Relaxed structures: ZrCu2Cd

Films of ZrCu2Cd with (110) faces were cut to different thicknesses. Each has the bulk's composition, and bare surfaces. The in-plane lattice was held at the bulk's, and all atoms relaxed.

The (110) surface of ZrCu2Cd (Fm-3m), 4.5 Å film, relaxed in PBE (GPAW):
8
Lattice="4.5286 0 0 0 6.4043 0 0 0 15.2643" pbc="T T F"
Cu 0 1.341 6.227
Cd 2.264 3.202 6.187
Cu 0 5.063 6.227
Zr 2.264 0 7.1
Zr 0 3.202 8.164
Cu 2.264 1.861 9.037
Cu 2.264 4.543 9.037
Cd 0 0 9.078

The (110) surface of ZrCu2Cd (Fm-3m), 6.8 Å film, relaxed in PBE (GPAW):
12
Lattice="4.5286 0 0 0 6.4043 0 0 0 17.5285" pbc="T T F"
Cu 0 1.564 6.514
Cd 2.264 3.202 6.5
Cu 0 4.841 6.514
Zr 2.264 0 6.578
Cd 0 0 8.764
Cu 2.264 1.556 8.764
Zr 0 3.202 8.764
Cu 2.264 4.848 8.764
Zr 2.264 0 10.95
Cu 0 1.564 11.014
Cd 2.264 3.202 11.028
Cu 0 4.841 11.014

The (110) surface of ZrCu2Cd (Fm-3m), 9.1 Å film, relaxed in PBE (GPAW):
16
Lattice="4.5286 0 0 0 6.4043 0 0 0 19.7928" pbc="T T F"
Zr 2.264 0 6.495
Cd 2.264 3.202 6.501
Cu 0 1.448 6.581
Cu 0 4.956 6.581
Cu 2.264 1.523 8.707
Zr 0 3.202 8.688
Cu 2.264 4.881 8.707
Cd 0 0 8.921
Cd 2.264 3.202 10.871
Zr 2.264 0 11.105
Cu 0 1.679 11.086
Cu 0 4.725 11.086
Cu 2.264 1.754 13.212
Cu 2.264 4.651 13.212
Cd 0 0 13.291
Zr 0 3.202 13.297
